Trigonal Ta2B from first principles

Ta2B was derived from Ta2C (P-3m1) by replacing C by B.

Method
GPAW relaxed the cell in PBEsol, with GPAW's PBE PAW data sets, plane waves to 500 eV, Gaussian smearing of 0.1 eV. A copy was also relaxed with the machine-learned potential MACE-MPA-0.

Computing times, on virtual CPUs of a shared server
Method | k-points | One run
PBEsol (GPAW) | 15×15×8 | 72 s on 2 CPUs
r2SCAN (GPAW) | 15×15×8 | 4.9 min on 2 CPUs
MACE-MPA-0 | n/a | under 1 s on 1 CPU
One run is the wall time to compute the 3-atom cell from scratch, at fixed geometry with those k-points, plus any analysis of its bands, orbitals and charges, which differs between methods.

The plasma energy is the unscreened one, from the bands' slopes on the Fermi surface, which was sampled on a fine grid of its own, and not on the k-mesh. It is not the plasmon's energy, which is shifted by transitions between bands. Among metals that have been measured, Drude fits to optical data mostly come within 10% of such values for simple and noble metals. They are up to about 40% lower for transition metals and their compounds, and lower still for strongly correlated ones. The mean over directions is a root mean square. Spin-orbit coupling can matter with Ta: in tests on metals with 5d elements, it lowered the plasma energy by 5% typically and 17% at most. The product ρλ of resistivity and mean free path follows from the Fermi surface alone, which was sampled on a fine grid of its own, and not on the k-mesh. It assumes one mean free path λ for all electrons, and gives neither ρ nor λ by itself. The smaller it is, the less resistivity a thin film's or wire's surfaces add. As a guide to real films it is rough: among metals that have been measured, fits to resistivity against thickness match it for some, and are larger for most, at times tenfold. The mean over directions is a harmonic one, and can be far from the value in any one direction: here the values in the basal plane and along c differ by a factor of up to 1.5. Spin-orbit coupling can matter with Ta: in tests on W and Pt, it raised ρλ by 10 to 25%.

Properties
Property | Method and value
Formation energy (eV/atom) | PBEsol gives −0.370, MACE-MPA-0 gives −0.380
Volume per atom (Å³) | PBEsol gives 14.30, MACE-MPA-0 gives 14.59
Drude plasma energy (mean over directions), in eV | PBEsol gives 5.01
Resistivity times mean free path, ρλ (mean over directions), in 10⁻¹⁶ Ω m² | PBEsol gives 8.8

It has no band gap in PBEsol, and the states at the Fermi level are mainly Ta d.

Stability
At 0 K, PBEsol finds almost no stiffness against one strain, though PBEsol in the program VASP finds no imaginary vibration at the zone centre.

Structure
The crystal is trigonal (P-3m1). Its primitive cell in POSCAR format:
Ta2B
1.0
3.147 0 0
-1.5735 2.7254 0
0 0 5.0006
B Ta
1 2
Direct
0 0 0
0.3333 0.6667 0.2618
0.6667 0.3333 0.7382